Relaxed structures: In3P2As

One point defect at a time was put into In3P2As: P vacancy (site 1 of 3); In interstitial. The perfect cell has 24 atoms. Its lattice was held, and the atoms relaxed.

A neutral P vacancy (site 1 of 3) in In3P2As (C222), 24-atom cell, spin-polarized, relaxed in PBE (VASP):
23
Lattice="0 6.0342 -6.0368 0 -6.0342 -6.0368 -9.044 3.0171 0" pbc="T T T"
In -4.522 1.509 -10.666
P 0 0 -9.062
As -6.003 -0.065 -9.046
As -3.041 3.082 -9.046
In -7.56 1.52 -7.553
In -1.484 1.497 -7.553
In -4.462 -1.624 -7.469
In -4.582 4.641 -7.469
P -8.994 -0.042 -6.063
P -3.008 0.019 -6.058
P -6.036 2.998 -6.058
P -0.05 3.059 -6.063
P -6.09 -2.997 -6.007
P -2.954 6.014 -6.007
In -1.506 -1.553 -4.677
In -7.538 4.57 -4.677
In -7.52 -1.472 -4.472
In -4.522 1.509 -4.54
In -1.524 4.489 -4.472
As -6.18 0.196 -2.91
As -2.864 2.821 -2.91
In -1.147 1.139 -1.525
In -7.897 1.878 -1.525

A neutral In interstitial in In3P2As (C222), 24-atom cell, relaxed in PBE (VASP):
25
Lattice="0 6.0342 -6.0368 0 -6.0342 -6.0368 -9.044 3.0171 0" pbc="T T T"
In -4.557 1.531 -10.638
P -9.013 3.003 -9.092
As -3.045 3.047 -9.091
As -6.044 0.024 -9.04
In -1.484 1.479 -7.697
In -7.568 1.555 -7.517
In -4.528 4.513 -7.451
In -4.383 -1.387 -7.323
P -6.062 -3.024 -6.049
P -8.987 -0.04 -6.04
P -2.695 -0.046 -6.038
P -6.065 3.022 -6.017
P -0.309 3.059 -6.043
P -3.034 6.081 -6.041
In -4.338 1.348 -4.746
In -7.767 4.678 -4.687
In -7.535 -1.558 -4.551
In -1.332 -1.575 -4.479
In -1.602 4.656 -4.481
In -6.022 3.018 -3.066
As -6.023 -0.028 -3.009
P -9.026 3.021 -2.982
As -2.992 3.003 -2.981
In -1.455 1.473 -1.461
In -7.712 1.386 -1.344
